Relaxed structures: Mo2Se3Te

In a sheet of Mo2Se3Te, every Mo atom was replaced by V or W. Each began in the structure of Mo2Se3Te, and the atoms and the in-plane lattice relaxed within its symmetry.

A sheet of V2Se3Te, spin-polarized, relaxed in PBE (VASP):
6
Lattice="5.8867 0 0 0 3.4053 0 0 0 16.4615" pbc="T T F"
Se 4.91 1.703 6.519
Se 1.973 0 6.593
V 3.966 0 8.112
V 0.956 1.703 8.101
Se 4.911 1.703 9.709
Te 1.973 0 9.959

A sheet of V2Se3Te, held on the lattice of Mo2Se3Te, spin-polarized, relaxed in PBE (VASP):
6
Lattice="5.8416 0 0 0 3.3791 0 0 0 16.5476" pbc="T T F"
Se 1.957 0 6.624
Se 4.873 1.69 6.554
V 0.951 1.69 8.142
V 3.933 0 8.153
Se 4.873 1.69 9.755
Te 1.958 0 10.009
